Relaxed structures: Zr2TiS3Se3

In Zr2TiS3Se3, every Zr atom was replaced by Mo, Sn or Hf. Each began in the structure of Zr2TiS3Se3, and the atoms and the lattice relaxed within its symmetry.

Zr2TiS3Se3 (R3), relaxed in r2SCAN+rVV10 (our DFT code):
{"group": "R3", "cell": {"a": 6.328, "c": 17.958}, "sites": [["S", "9b", 0.0156, 0.3487, 0.2528], ["Se", "9b", 0.0003, 0.677, 0.7517], ["Ti", "3a", 0, 0, 0.6649], ["Zr", "3a", 0, 0, 0.3276], ["Zr", "3a", 0, 0, 0.9941]]}

Zr2TiS3Se3 (R3), relaxed in rVV10 (our DFT code):
{"group": "R3", "cell": {"a": 6.382, "c": 17.922}, "sites": [["S", "9b", 0.0002, 0.3183, 0.4151], ["Se", "9b", 0.0099, 0.6668, 0.9133], ["Ti", "3a", 0, 0, 0.3356], ["Zr", "3a", 0, 0, 0.0063], ["Zr", "3a", 0, 0, 0.6729]]}

Zr2TiS3Se3 (R3), relaxed in LDA (VASP):
{"group": "R3", "cell": {"a": 6.175, "c": 17.279}, "sites": [["S", "9b", 0.0163, 0.3493, 0.0847], ["Se", "9b", 0.0004, 0.6773, 0.2439], ["Ti", "3a", 0, 0, 0.3363], ["Zr", "3a", 0, 0, 0.0055], ["Zr", "3a", 0, 0, 0.6725]]}

Mo2TiS3Se3 (R3), unstable to distortion according to a learned potential, relaxed in rVV10 (our DFT code):
{"group": "R3", "cell": {"a": 5.826, "c": 18.352}, "sites": [["Mo", "3a", 0, 0, 0.3302], ["Mo", "3a", 0, 0, 0.9962], ["S", "9b", 0.0027, 0.3354, 0.2485], ["Se", "9b", 0.0004, 0.6729, 0.7556], ["Ti", "3a", 0, 0, 0.6611]]}

Mo2TiS3Se3 (R3), unstable to distortion according to a learned potential, relaxed in LDA (VASP):
{"group": "R3", "cell": {"a": 5.622, "c": 17.627}, "sites": [["Mo", "3a", 0, 0, 0.0039], ["Mo", "3a", 0, 0, 0.6698], ["S", "9b", 0.0007, 0.3311, 0.4211], ["Se", "9b", 0.0061, 0.6671, 0.9082], ["Ti", "3a", 0, 0, 0.3381]]}

Sn2TiS3Se3 (R3), relaxed in LDA (VASP):
{"group": "R3", "cell": {"a": 6.344, "c": 17.38}, "sites": [["S", "9b", 0.0046, 0.3364, 0.2504], ["Se", "9b", 0.0013, 0.7032, 0.7535], ["Sn", "3a", 0, 0, 0.0046], ["Sn", "3a", 0, 0, 0.3391], ["Ti", "3a", 0, 0, 0.6447]]}

Hf2TiS3Se3 (R3), relaxed in rVV10 (our DFT code):
{"group": "R3", "cell": {"a": 6.344, "c": 17.972}, "sites": [["Hf", "3a", 0, 0, 0.0059], ["Hf", "3a", 0, 0, 0.6724], ["S", "9b", 0.0002, 0.3218, 0.4148], ["Se", "9b", 0.0086, 0.6669, 0.9138], ["Ti", "3a", 0, 0, 0.3359]]}

Hf2TiS3Se3 (R3), relaxed in LDA (VASP):
{"group": "R3", "cell": {"a": 6.129, "c": 17.35}, "sites": [["Hf", "3a", 0, 0, 0.328], ["Hf", "3a", 0, 0, 0.9947], ["S", "9b", 0.0121, 0.3454, 0.2493], ["Se", "9b", 0.0085, 0.6667, 0.422], ["Ti", "3a", 0, 0, 0.6636]]}

Mo2TiS3Se3 (R3), held on the lattice of Zr2TiS3Se3, spin-polarized, relaxed in r2SCAN+rVV10 (our DFT code):
{"group": "R3", "cell": {"a": 6.328, "c": 17.958}, "sites": [["Mo", "3a", 0, 0, 0.3251], ["Mo", "3a", 0, 0, 0.9904], ["S", "9b", 0.002, 0.3334, 0.9239], ["Se", "9b", 0.0008, 0.6683, 0.0813], ["Ti", "3a", 0, 0, 0.6686]]}

Mo2TiS3Se3 (R3), held on the lattice of Zr2TiS3Se3, spin-polarized, relaxed in rVV10 (our DFT code):
{"group": "R3", "cell": {"a": 6.383, "c": 17.921}, "sites": [["Mo", "3a", 0, 0, 0.3251], ["Mo", "3a", 0, 0, 0.9902], ["S", "9b", 0, 0.3355, 0.589], ["Se", "9b", 0.0007, 0.6659, 0.75], ["Ti", "3a", 0, 0, 0.6678]]}

Mo2TiS3Se3 (R3), held on the lattice of Zr2TiS3Se3, spin-polarized, relaxed in LDA (VASP) (doubtful):
{"group": "R3", "cell": {"a": 6.173, "c": 17.289}, "sites": [["Mo", "3a", 0, 0, 0.0058], ["Mo", "3a", 0, 0, 0.6696], ["S", "9b", 0.0001, 0.3348, 0.4148], ["Se", "9b", 0.0015, 0.6671, 0.914], ["Ti", "3a", 0, 0, 0.3383]]}
